Crystal record: Lu2Pd2PBiO2 (P4mm)

Lu2Pd2PBiO2 was derived from La2Pd2PAsO2 (P4mm) by replacing As by Bi, then replacing La by Lu.

Method
The geometry is from r2SCAN (our DFT code, 500 eV cutoff) under symmetry constraints. Values from the hybrid HSE06 (our DFT code) and PBEsol (our DFT code) follow a separate relaxation.

Computing times, on virtual CPUs of a shared Intel Xeon server
Method | k-points | One run
r2SCAN (our DFT code) | 9×9×4 | 4.3 min on 1 CPU
PBEsol (our DFT code) | 9×9×4 | 3 min on 1 CPU
mBEEF (VASP) | 9×9×4 | not given
r2SCAN+D3(BJ)-ATM (our DFT code) | 9×9×4 | 2.1 min on 8 CPUs
HSE06 (our DFT code) | 7×7×3 | 2.7 min on 4 CPUs
PBEsol+DMFT (w2dynamics) | 10×10×4 | not given
One run is the wall time to compute the 8-atom cell from scratch, at fixed geometry with those k-points, plus any analysis of its bands, orbitals and charges, which differs between methods. DMFT's k-points and times are for primitive cells, which can have fewer atoms, and one run covers its bands and all the iterations of its loop.

The formation energy's elemental references include orthorhombic P. HSE06 tends to make a metal's bands too wide and its moments too large, so a GGA is often nearer to measurement. The density of states is a broadened average over interpolated bands, and can be 20% or more from the value at the Fermi level itself.

Structure
data_Lu2Pd2PBiO2
_symmetry_space_group_name_H-M 'P4mm'
_symmetry_Int_Tables_number 99
_cell_length_a 3.872
_cell_length_b 3.872
_cell_length_c 9.586
_cell_angle_alpha 90
_cell_angle_beta 90
_cell_angle_gamma 90
loop_
_atom_site_label
_atom_site_fract_x
_atom_site_fract_y
_atom_site_fract_z
O1 0 0.5 0.1108
P1 0.5 0.5 0.8355
Bi1 0 0 0.4652
Pd1 0 0.5 0.7005
Lu1 0 0 0.9942
Lu2 0.5 0.5 0.2114

Properties
Property | r2SCAN | HSE06 | PBEsol
Formation energy (eV/atom) | −1.885 | −1.852 | −1.777
Volume per atom (Å³) | 17.96 | 18.15 | 17.52
Bulk modulus (GPa) | n/a | n/a | 80
Density of states at E_F (states/eV per atom) | 0.59 | 0.38 | 0.62
Shear modulus (GPa) | n/a | n/a | 23
Debye temperature from elasticity (K) | n/a | n/a | 197
Highest phonon at Γ (cm⁻¹) | 545 | n/a | 538

It has no band gap in r2SCAN. It has none in HSE06 either. The machine-learned potential SevenNet-0 has no result, as it relaxes the parent to another structure. Dynamical mean-field theory (PBEsol+DMFT in w2dynamics; U = 5.2 eV and J = 0.7 eV on Pd d; a static U of 8 eV on O p and 2 eV on P p; no 4f states) describes the paramagnet at 600 K. Such results depend on U and J, and some true Mott insulators stay metals. The paramagnet is a Fermi liquid. It has a mass enhancement of 1.0 and no large unscreened d moment.

Stability
At 0 K, r2SCAN finds no imaginary vibration at the zone centre.